Relaxed structures: BaLaAgS3

Films of BaLaAgS3 with (010) faces were cut to different thicknesses. Each has the bulk's composition, and bare surfaces. Indices refer to the conventional cell of the ordered crystal (P21/m). The in-plane lattice was held at the bulk's, and all atoms relaxed.

The (010) surface of BaLaAgS3 (P21/m), 4.2 Å film, relaxed in HSE06:
12
Lattice="9.6631 0.0242 0 -0.8806 7.3233 0 0 0 15.1226" pbc="T T F"
S 3.978 3.314 5.792
Ba 1.084 4.075 5.837
S 2.564 6.685 6.386
S 8.026 5.323 6.951
La 5.032 5.557 7.132
Ag 0.312 7.071 7.076
Ag 8.471 0.276 8.047
La 3.75 1.791 7.99
S 0.757 2.025 8.171
S 6.219 0.662 8.736
Ba 7.699 3.272 9.286
S 4.804 4.033 9.33

The (010) surface of BaLaAgS3 (P21/m), 4.2 Å film, relaxed in PBEsol:
12
Lattice="9.4732 0 0 -0.8815 7.2495 0 0 0 15.1226" pbc="T T F"
S 3.9 3.266 5.815
Ba 1.04 4.029 5.826
S 2.498 6.621 6.353
S 7.875 5.254 6.981
La 4.935 5.5 7.124
Ag 0.289 6.994 7.059
La 3.656 1.75 7.999
Ag 8.303 0.255 8.064
S 0.717 1.995 8.141
S 6.094 0.629 8.769
Ba 7.552 3.221 9.297
S 4.692 3.984 9.307

The (010) surface of BaLaAgS3 (P21/m), 4.2 Å film, relaxed in r2SCAN:
12
Lattice="9.6571 0.0236 0 -0.8806 7.3549 0 0 0 15.1226" pbc="T T F"
S 3.984 3.324 5.79
Ba 1.073 4.09 5.818
S 2.551 6.712 6.394
S 8.025 5.345 6.961
La 5.033 5.582 7.126
Ag 0.307 7.082 7.099
Ag 8.47 0.296 8.024
La 3.743 1.797 7.997
S 0.752 2.034 8.161
S 6.225 0.666 8.728
Ba 7.703 3.289 9.304
S 4.792 4.055 9.332

The (010) surface of BaLaAgS3 (P21/m), 6.4 Å film, relaxed in HSE06:
18
Lattice="9.6631 0.0242 0 -0.8806 7.3233 0 0 0 17.2452" pbc="T T F"
S 7.795 5.867 6.081
S 3.313 3.56 6.453
Ba 7.836 2.547 6.611
La 4.887 5.704 6.6
S 2.497 7.101 6.647
Ag 0.909 0.026 6.78
S 6.409 0.427 8.623
La 3.853 1.802 8.623
S 0.326 1.971 8.623
S 5.998 3.89 8.623
Ba 1.468 4.874 8.623
Ag 7.719 6.074 8.623
Ag 0.909 0.026 10.465
Ba 7.836 2.547 10.635
La 4.887 5.704 10.645
S 2.497 7.101 10.599
S 3.313 3.56 10.793
S 7.795 5.867 11.164

The (010) surface of BaLaAgS3 (P21/m), 6.4 Å film, relaxed in PBEsol:
18
Lattice="9.4732 0 0 -0.8815 7.2495 0 0 0 17.2452" pbc="T T F"
S 7.692 5.767 6.13
S 3.229 3.503 6.458
Ba 7.671 2.512 6.618
La 4.787 5.642 6.613
S 2.407 7.011 6.654
Ag 0.864 0.075 6.982
S 6.314 0.414 8.623
La 3.735 1.762 8.623
S 0.349 1.971 8.623
S 5.851 3.832 8.623
Ba 1.412 4.831 8.623
Ag 7.537 5.906 8.623
Ag 0.864 0.075 10.264
Ba 7.671 2.512 10.627
La 4.787 5.642 10.633
S 2.407 7.011 10.591
S 3.229 3.503 10.787
S 7.692 5.767 11.116

The (010) surface of BaLaAgS3 (P21/m), 6.4 Å film, relaxed in r2SCAN:
18
Lattice="9.6571 0.0236 0 -0.8806 7.3549 0 0 0 17.2452" pbc="T T F"
S 7.817 5.897 6.087
S 3.318 3.57 6.438
Ba 7.823 2.546 6.593
La 4.884 5.732 6.591
S 2.476 7.125 6.646
Ag 0.886 0.055 6.909
S 6.419 0.427 8.623
La 3.838 1.804 8.623
S 0.341 2 8.623
S 5.999 3.912 8.623
Ba 1.455 4.897 8.623
Ag 7.733 6.049 8.623
Ag 0.886 0.055 10.336
S 2.476 7.125 10.599
Ba 7.823 2.546 10.652
La 4.884 5.732 10.655
S 3.318 3.57 10.807
S 7.817 5.897 11.158

The (010) surface of BaLaAgS3 (P21/m), 8.5 Å film, relaxed in HSE06:
24
Lattice="9.6631 0.0242 0 -0.8806 7.3233 0 0 0 19.3678" pbc="T T F"
S 7.954 5.642 6.283
S 3.374 3.532 6.351
Ag 1.008 0.107 6.519
S 2.615 7.041 6.508
Ba 7.692 2.456 6.768
La 5.041 5.614 6.783
Ba 1.231 4.885 8.271
S 0.435 1.827 8.403
La 3.765 1.757 8.412
S 6.356 0.348 8.734
Ag 7.84 6.617 8.709
S 5.897 3.789 8.789
S 2.886 3.558 10.579
S 2.427 7 10.633
Ag 0.943 0.73 10.659
S 8.347 5.52 10.965
La 5.018 5.591 10.956
Ba 7.552 2.462 11.097
La 3.741 1.734 12.585
Ba 1.091 4.891 12.6
Ag 7.775 7.24 12.849
S 6.167 0.306 12.86
S 5.409 3.816 13.016
S 0.828 1.705 13.085

The (010) surface of BaLaAgS3 (P21/m), 8.5 Å film, relaxed in PBEsol:
24
Lattice="9.4732 0 0 -0.8815 7.2495 0 0 0 19.3678" pbc="T T F"
S 3.213 3.518 6.408
S 7.819 5.587 6.362
S 2.522 6.992 6.522
Ag 0.978 0.159 6.692
Ba 7.543 2.4 6.766
La 4.913 5.561 6.807
Ba 1.147 4.878 8.34
La 3.643 1.747 8.439
S 0.412 1.846 8.489
Ag 7.646 6.6 8.73
S 6.22 0.344 8.754
S 5.775 3.725 8.765
Ag 0.946 0.65 10.638
S 2.817 3.524 10.603
S 2.372 6.905 10.614
S 8.18 5.403 10.879
La 4.949 5.502 10.928
Ba 7.445 2.372 11.027
La 3.679 1.689 12.56
Ba 1.049 4.849 12.602
Ag 7.614 7.091 12.676
S 6.07 0.257 12.846
S 0.773 1.662 13.005
S 5.378 3.731 12.96

The (010) surface of BaLaAgS3 (P21/m), 8.5 Å film, relaxed in r2SCAN:
24
Lattice="9.6571 0.0236 0 -0.8806 7.3549 0 0 0 19.3678" pbc="T T F"
S 7.952 5.684 6.282
S 3.337 3.554 6.354
S 2.582 7.086 6.513
Ag 0.98 0.13 6.62
Ba 7.681 2.46 6.727
La 5.016 5.643 6.77
Ba 1.193 4.925 8.307
La 3.747 1.774 8.418
S 0.404 1.866 8.443
S 6.355 0.348 8.729
Ag 7.832 6.654 8.712
S 5.895 3.806 8.768
S 2.882 3.572 10.6
S 2.422 7.031 10.639
Ag 0.945 0.725 10.655
S 8.373 5.512 10.925
La 5.029 5.604 10.949
Ba 7.583 2.453 11.06
La 3.761 1.736 12.598
Ba 1.096 4.919 12.64
Ag 7.797 7.249 12.748
S 6.194 0.293 12.855
S 5.44 3.824 13.014
S 0.825 1.694 13.085
